Relaxed structures: NiAl

The outermost plane of Al on both faces of a (110) film of NiAl was replaced by Si, Mn or Ge. The film has 8 atoms in its cell. They relaxed, at the in-plane lattice that an earlier step gave it.

A (110) film of NiAl, about 8 Å thick, with Mn for the outermost Al, spin-polarized, relaxed in PBEsol (VASP):
8
Lattice="2.8626 0 0 0 4.0484 0 0 0 19.2207" pbc="T T F"
Mn 1.431 0 6.507
Ni 0 2.024 6.722
Ni 0 0 8.609
Al 1.431 2.024 8.599
Al 1.431 0 10.622
Ni 0 2.024 10.612
Ni 0 0 12.499
Mn 1.431 2.024 12.714

A (110) film of NiAl, about 8 Å thick, with Ge for the outermost Al, relaxed in PBEsol (VASP):
8
Lattice="2.8626 0 0 0 4.0484 0 0 0 19.2207" pbc="T T F"
Ge 1.431 0 6.451
Ni 0 2.024 6.67
Ni 0 0 8.546
Al 1.431 2.024 8.634
Al 1.431 0 10.587
Ni 0 2.024 10.674
Ni 0 0 12.551
Ge 1.431 2.024 12.77
